Relaxed structures: VNi3Se4

The V and Ni atoms of VNi3Se4 were arranged in different patterns on the sites that they share. All patterns used one cell of 16 atoms with 8 of these sites, and the atoms and the lattice relaxed.

VNi3Se4 (P-43m), relaxed in r2SCAN (our DFT code):
{"group": "P-43m", "cell": {"a": 5.397}, "sites": [["Ni", "3c", 0, 0.5, 0.5], ["Se", "4e", 0.2497, 0.2497, 0.2497], ["V", "1b", 0.5, 0.5, 0.5]]}

VNi3Se4 (P-43m), relaxed in SG4 (VASP):
{"group": "P-43m", "cell": {"a": 5.322}, "sites": [["Ni", "3c", 0, 0.5, 0.5], ["Se", "4e", 0.2452, 0.2452, 0.2452], ["V", "1b", 0.5, 0.5, 0.5]]}

VNi3Se4 (Imm2), spin-polarized, relaxed in PBEsol (our DFT code):
{"group": "Imm2", "cell": {"a": 7.235, "b": 7.55, "c": 10.771}, "sites": [["Ni", "2b", 0, 0.5, 0.5045], ["Ni", "2b", 0, 0.5, 0.741], ["Ni", "8e", 0.2347, 0.2464, 0.7543], ["Se", "4c", 0.2297, 0, 0.3725], ["Se", "4c", 0.2347, 0, 0.8822], ["Se", "4d", 0, 0.2448, 0.6144], ["Se", "4d", 0, 0.2479, 0.1255], ["V", "2b", 0, 0.5, 0.2581], ["V", "2b", 0, 0.5, 0.9902]]}

VNi3Se4 (P-42m), relaxed in PBEsol (our DFT code):
{"group": "P-42m", "cell": {"a": 5.21, "c": 5.379}, "sites": [["Ni", "1b", 0.5, 0.5, 0.5], ["Ni", "2f", 0, 0.5, 0.5], ["Se", "4n", 0.2369, 0.2369, 0.2404], ["V", "1d", 0.5, 0.5, 0]]}

VNi3Se4 (P-42m), relaxed in SG4 (VASP):
{"group": "P-42m", "cell": {"a": 5.192, "c": 5.366}, "sites": [["Ni", "1b", 0.5, 0.5, 0.5], ["Ni", "2f", 0, 0.5, 0.5], ["Se", "4n", 0.2347, 0.2347, 0.2385], ["V", "1d", 0.5, 0.5, 0]]}

VNi3Se4 (Ima2), spin-polarized, relaxed in PBEsol (our DFT code):
{"group": "Ima2", "cell": {"a": 7.215, "b": 7.603, "c": 10.455}, "sites": [["Ni", "4a", 0, 0, 0.5043], ["Ni", "4b", 0.25, 0.7183, 0.26], ["Ni", "4b", 0.25, 0.7336, 0.0026], ["Se", "4b", 0.25, 0.024, 0.6336], ["Se", "4b", 0.25, 0.5127, 0.6325], ["Se", "8c", 0.0213, 0.238, 0.3674], ["V", "4a", 0, 0, 0.9822]]}
